Relaxed structures: Pd

The outermost plane of Pd on both faces of a (001) film of Pd was replaced by Cu, Rh or Pt. The film has 7 atoms in its cell. They relaxed, at the in-plane lattice that an earlier step gave it.

A (001) film of Pd, about 14 Å thick, relaxed in PBE (VASP):
7
Lattice="2.787 0 0 0 2.787 0 0 0 24.8217" pbc="T T F"
Pd 1.393 1.393 6.533
Pd 0 0 8.475
Pd 1.393 1.393 10.442
Pd 0 0 12.411
Pd 1.393 1.393 14.379
Pd 0 0 16.347
Pd 1.393 1.393 18.289

A (001) film of Pd, about 14 Å thick, with Cu for the outermost Pd, spin-polarized, relaxed in PBE (VASP):
7
Lattice="2.787 0 0 0 2.787 0 0 0 24.7574" pbc="T T F"
Cu 1.393 1.393 6.715
Pd 0 0 8.41
Pd 1.393 1.393 10.407
Pd 0 0 12.379
Pd 1.393 1.393 14.35
Pd 0 0 16.348
Cu 1.393 1.393 18.043

A (001) film of Pd, about 14 Å thick, with Rh for the outermost Pd, relaxed in PBE (VASP):
7
Lattice="2.787 0 0 0 2.787 0 0 0 24.7574" pbc="T T F"
Rh 1.393 1.393 6.58
Pd 0 0 8.409
Pd 1.393 1.393 10.389
Pd 0 0 12.379
Pd 1.393 1.393 14.369
Pd 0 0 16.349
Rh 1.393 1.393 18.178

A (001) film of Pd, about 14 Å thick, with Pt for the outermost Pd, relaxed in PBE (VASP):
7
Lattice="2.787 0 0 0 2.787 0 0 0 24.7574" pbc="T T F"
Pt 1.393 1.393 6.506
Pd 0 0 8.433
Pd 1.393 1.393 10.405
Pd 0 0 12.379
Pd 1.393 1.393 14.352
Pd 0 0 16.324
Pt 1.393 1.393 18.251
